Relaxed structures: AuInTe2

Films of AuInTe2 with (11-20) faces were cut to different thicknesses. Each has the bulk's composition, and bare surfaces. Indices refer to the conventional cell of the ordered crystal (R3m). The in-plane lattice was held at the bulk's, and all atoms relaxed.

The (11-20) surface of AuInTe2 (R3m), 4.6 Å film, relaxed in PBE (GPAW):
8
Lattice="7.934 -0.0078 0 -2.6863 7.5431 0 0 0 15.3135" pbc="T T F"
Te 6.516 1.429 5.972
Te 1.202 4.678 6.621
In 1.927 7.301 7.24
Au 6.13 3.542 7.503
Au 4.787 7.313 7.81
In 3.27 3.53 8.073
Te 2.545 0.907 8.693
Te 5.172 5.201 9.342

The (11-20) surface of AuInTe2 (R3m), 6.9 Å film, relaxed in PBE (GPAW):
12
Lattice="7.934 -0.0078 0 -2.6863 7.5431 0 0 0 17.6271" pbc="T T F"
Te 6.633 1.034 6.15
Te 1.301 4.586 6.447
Au -1.154 3.529 7.142
In 1.674 7.296 7.054
Au 6.731 0.635 8.814
Te 2.37 0.919 8.814
In 2.807 3.838 8.814
Te 5.326 5.043 8.814
Au -1.154 3.529 10.485
In 1.674 7.296 10.573
Te 1.301 4.586 11.18
Te 6.633 1.034 11.477

The (11-20) surface of AuInTe2 (R3m), 9.3 Å film, relaxed in PBE (GPAW):
16
Lattice="7.934 -0.0078 0 -2.6863 7.5431 0 0 0 19.9406" pbc="T T F"
Te 6.555 1.362 5.887
Te 1.215 4.678 6.551
In 1.881 7.368 7.099
Au 6.618 3.612 7.302
Au 4.714 7.147 7.693
Te 2.522 0.905 8.787
In 2.759 3.823 8.76
Te 5.284 5.007 9.13
Te 6.627 1.235 10.811
In 4.102 0.052 11.181
Te 1.179 4.677 11.153
Au 6.057 3.375 12.248
Au 5.275 7.383 12.638
In 3.225 3.597 12.842
Te 2.558 0.906 13.389
Te 5.212 5.133 14.054
